Relaxed structures: CsICl2

In CsICl2, every Cs atom was replaced by Li or Na. Each began in the structure of CsICl2, and the atoms and the lattice relaxed within its symmetry.

CsICl2 (R-3m), relaxed in LDA (VASP):
{"group": "R-3m", "cell": {"a": 6.017, "c": 12.025}, "sites": [["Cl", "6c", 0, 0, 0.2899], ["Cs", "3a", 0, 0, 0], ["I", "3b", 0, 0, 0.5]]}
